Relaxed structures: In2SnI4

In In2SnI4, every Sn atom was replaced by Ge or Pb. Each began in the structure of In2SnI4, and the atoms and the lattice relaxed within its symmetry.

In2GeI4 (C2/m), held on the lattice of In2SnI4, relaxed in PBEsol (doubtful):
{"group": "C2/m", "cell": {"a": 16.791, "b": 4.49, "c": 9.082, "beta": 118.98}, "sites": [["Ge", "2a", 0, 0, 0], ["I", "4i", 0.1118, 0, 0.3805], ["I", "4i", 0.122, 0.5, 0.9996], ["In", "4i", 0.2186, 0.5, 0.6934]]}
